Relaxed structures: VFe3N

In VFe3N, every Fe atom was replaced by Al, Mn, Co or Ni. Each began in the structure of VFe3N, and the atoms and the lattice relaxed within its symmetry.

VFe3N (Pm-3m), spin-polarized, unstable to distortion according to a learned potential, relaxed in PBE (VASP) (doubtful):
{"group": "Pm-3m", "cell": {"a": 3.763}, "sites": [["Fe", "3c", 0, 0.5, 0.5], ["N", "1b", 0.5, 0.5, 0.5], ["V", "1a", 0, 0, 0]]}

VAl3N (Pm-3m), held on the lattice of VFe3N, spin-polarized, relaxed in PBE (VASP):
{"group": "Pm-3m", "cell": {"a": 3.763}, "sites": [["Al", "3c", 0, 0.5, 0.5], ["N", "1b", 0.5, 0.5, 0.5], ["V", "1a", 0, 0, 0]]}
